MnPd3Al4 (P4/mmm)

The starting structure is a calculated one from the Alexandria database (agm005999176).

Method
We optimised the atoms and lattice with plane-wave PBEsol in our DFT code, keeping the symmetry. We then ran the hybrid HSE06 (our DFT code) and r2SCAN+SOC (VASP) on the result. For comparison we relaxed it with the machine-learned potential MACE-MPA-0.

Computing times, on virtual CPUs of a shared AMD EPYC server
Method | k-points | One run
PBEsol (our DFT code) | 13×13×3 | 65 s on 1 CPU
r2SCAN (our DFT code) | 13×13×3 | 49 s on 1 CPU
r2SCAN+SOC (VASP) | 13×13×3 | not given
HSE06 (our DFT code) | 12×12×3 | 40 s on 12 CPUs
HSE12 (our DFT code) | 12×12×3 | 49 s on 12 CPUs
MACE-MPA-0 | n/a | under 1 s on 1 CPU
PBEsol+DMFT (w2dynamics) | 12×12×4 | not given
One run is the wall time to compute the 8-atom cell from scratch, at fixed geometry with those k-points, plus any analysis of its bands, orbitals and charges, which differs between methods. DMFT's k-points and times are for primitive cells, which can have fewer atoms, and one run covers its bands and all the iterations of its loop.

The formation energy's elemental references include antiferromagnetic fcc Mn. HSE06 tends to make a metal's bands too wide and its moments too large, so a GGA is often nearer to measurement. The density of states is a broadened average over interpolated bands, and can be 20% or more from the value at the Fermi level itself. The spins were started parallel, and another order may lie lower.

Structure
The crystal is tetragonal (P4/mmm). Its primitive cell in extended XYZ format, in Å:
8
Lattice="2.9657 0 0 0 2.9657 0 0 0 12.3622" pbc="T T T"
Al 1.483 1.483 1.408
Al 1.483 1.483 10.954
Al 1.483 1.483 4.601
Al 1.483 1.483 7.761
Mn 0 0 0
Pd 0 0 6.181
Pd 0 0 3.015
Pd 0 0 9.347

Properties
Formation energy (eV/atom): PBEsol gives −0.718, MACE-MPA-0 gives −0.717
Spin moment per atom (μB): PBEsol gives 0.17, HSE06 gives 0.42, r2SCAN+SOC gives 0.35
Volume per atom (Å³): PBEsol gives 13.59, MACE-MPA-0 gives 13.96
Bulk modulus (GPa): PBEsol gives 166, MACE-MPA-0 gives 125
Density of states at E_F (states/eV per atom): PBEsol gives 0.48, HSE06 gives 0.29, r2SCAN+SOC gives 0.38
Shear modulus (GPa): PBEsol gives 64, MACE-MPA-0 gives 41

It has no band gap in PBEsol. It has none in HSE06 or HSE12 either. Local-orbital PBEsol in the program CP2K has no result, as it didn't converge within the allowed steps. Dynamical mean-field theory (PBEsol+DMFT in w2dynamics; U = 6 eV and J = 0.76 eV on Mn d) describes the paramagnet at 600 K. Such results depend on U and J. The paramagnet is a metal whose quasiparticles are damped, so its mass enhancement is rough. It has a mass enhancement of 2.7 and unscreened d moments of up to 1.7 μB.

Stability
At 0 K, PBEsol finds no imaginary vibration at the zone centre.